Relaxed structures: Cd2SSe

The S and Se atoms of Cd2SSe were arranged in different patterns on the sites that they share. All patterns used one cell of 12 atoms with 6 of these sites, and the atoms and the lattice relaxed.

Cd2SSe (P3m1), P3m1 order with 33% unlike pairs, relaxed in PBEsol (VASP):
{"group": "P3m1", "cell": {"a": 4.216, "c": 20.648}, "sites": [["Cd", "1a", 0, 0, 0.1682], ["Cd", "1a", 0, 0, 0.5012], ["Cd", "1a", 0, 0, 0.8349], ["Cd", "1c", "2/3", "1/3", 0.3418], ["Cd", "1c", "2/3", "1/3", 0.6609], ["Cd", "1c", "2/3", "1/3", 0.9943], ["S", "1a", 0, 0, 0.624], ["S", "1a", 0, 0, 0.9573], ["S", "1c", "2/3", "1/3", 0.4642], ["Se", "1a", 0, 0, 0.2958], ["Se", "1c", "2/3", "1/3", 0.1223], ["Se", "1c", "2/3", "1/3", 0.7889]]}

Cd2SSe (P3m1), P3m1 order with 17% unlike pairs, relaxed in PBEsol (VASP):
{"group": "P3m1", "cell": {"a": 4.217, "c": 20.643}, "sites": [["Cd", "1a", 0, 0, 0.1765], ["Cd", "1a", 0, 0, 0.4957], ["Cd", "1a", 0, 0, 0.8293], ["Cd", "1c", "2/3", "1/3", 0.0028], ["Cd", "1c", "2/3", "1/3", 0.3359], ["Cd", "1c", "2/3", "1/3", 0.6554], ["S", "1a", 0, 0, 0.2989], ["S", "1a", 0, 0, 0.6185], ["S", "1c", "2/3", "1/3", 0.4587], ["Se", "1a", 0, 0, 0.9569], ["Se", "1c", "2/3", "1/3", 0.1305], ["Se", "1c", "2/3", "1/3", 0.7834]]}
